Tetragonal Ga2Sn2Bi from first principles

The starting structure is a calculated one from the Alexandria database (agm002978543).

The geometry is from r2SCAN (our DFT code, 500 eV cutoff) under symmetry constraints. Values from PBEsol (our DFT code), the machine-learned potential PET-OMAD-S and LDA (VASP) follow a separate relaxation.

Computing times, on virtual CPUs of a shared AMD EPYC server
Method | k-points | One run
r2SCAN (our DFT code) | 4×4×10 | 70 s on 1 CPU
r2SCAN (VASP) | 4×4×10 | not given
PBEsol (our DFT code) | 4×4×10 | 45 s on 1 CPU
LDA (VASP) | 4×4×10 | not given
r2SCAN-L (VASP) | 4×4×10 | not given
r2SCAN+SOC (our DFT code) | 4×4×10 | 72 s on 2 CPUs
HSE12s (our DFT code) | 4×4×10 | 50 s on 8 CPUs
HSE06 (our DFT code) | 4×4×10 | 44 s on 8 CPUs
PET-OMAD-S | n/a | under 1 s on 1 CPU
One run is the wall time to compute the 10-atom cell from scratch, at fixed geometry with those k-points, plus any analysis of its bands, orbitals and charges, which differs between methods.

The density of states is a broadened average over interpolated bands, and can be 20% or more from the value at the Fermi level itself.

data_Ga2Sn2Bi
_symmetry_space_group_name_H-M 'P4/mbm'
_symmetry_Int_Tables_number 127
_cell_length_a 8.638
_cell_length_b 8.638
_cell_length_c 3.358
_cell_angle_alpha 90
_cell_angle_beta 90
_cell_angle_gamma 90
loop_
_atom_site_label
_atom_site_fract_x
_atom_site_fract_y
_atom_site_fract_z
Ga1 0.3694 0.1306 0
Sn1 0.1637 0.3363 0.5
Bi1 0 0 0.5

Method | Formation energy (eV/atom) | Volume per atom (Å³) | Density of states at E_F (states/eV per atom)
r2SCAN | 0.189 | 25.06 | 0.46
PBEsol | 0.038 | 24.22 | 0.49
PET-OMAD-S | 0.047 | 24.44 | n/a
LDA | 0.058 | 23.67 | 0.48

It has no band gap in r2SCAN. It has none in HSE12s or HSE06 either.

At 0 K, PET-OMAD-S finds almost no stiffness against one strain. In r2SCAN it is unstable against its elements.